Relaxed structures: NbW2Mo2

One point defect at a time was put into NbW2Mo2: Nb vacancy; W vacancy (8-fold site); W vacancy (14-fold site). The perfect cell has 25 atoms. Its lattice was held, and the atoms relaxed.

A neutral Nb vacancy in NbW2Mo2 (I4mm), 25-atom cell, relaxed in PBE (GPAW):
{"group": "I4", "cell": {"a": 7.13, "c": 16.028}, "sites": [["Mo", "2a", 0, 0, 0.4027], ["Mo", "2a", 0, 0, 0.6], ["Mo", "8c", 0.0996, 0.2976, 0.9024], ["Mo", "8c", 0.1, 0.3009, 0.1006], ["Nb", "8c", 0.1023, 0.3017, 0.3007], ["W", "2a", 0, 0, 0.197], ["W", "2a", 0, 0, 0.9995], ["W", "8c", 0.0996, 0.2971, 0.6972], ["W", "8c", 0.1, 0.3013, 0.4991]]}

A neutral W vacancy (8-fold site) in NbW2Mo2 (I4mm), 25-atom cell, relaxed in PBE (GPAW):
{"group": "I4", "cell": {"a": 7.13, "c": 16.028}, "sites": [["Mo", "2a", 0, 0, 0.4019], ["Mo", "2a", 0, 0, 0.6003], ["Mo", "8c", 0.0995, 0.2983, 0.9039], ["Mo", "8c", 0.1005, 0.298, 0.0993], ["Nb", "2a", 0, 0, 0.8011], ["Nb", "8c", 0.1009, 0.3008, 0.3011], ["W", "2a", 0, 0, 0.1954], ["W", "8c", 0.0992, 0.3008, 0.6963], ["W", "8c", 0.1002, 0.3008, 0.4997]]}

A neutral W vacancy (14-fold site) in NbW2Mo2 (I4mm), 25-atom cell, relaxed in PBE (GPAW):
{"group": "I4", "cell": {"a": 7.13, "c": 16.028}, "sites": [["Mo", "2a", 0, 0, 0.6059], ["Mo", "2a", 0, 0, 0.8007], ["Mo", "8c", 0.1004, 0.2969, 0.3009], ["Mo", "8c", 0.1006, 0.3009, 0.102], ["Nb", "2a", 0, 0, 0.0019], ["Nb", "8c", 0.0977, 0.2936, 0.4987], ["W", "2a", 0, 0, 0.201], ["W", "8c", 0.0985, 0.3, 0.8965], ["W", "8c", 0.099, 0.302, 0.7002]]}
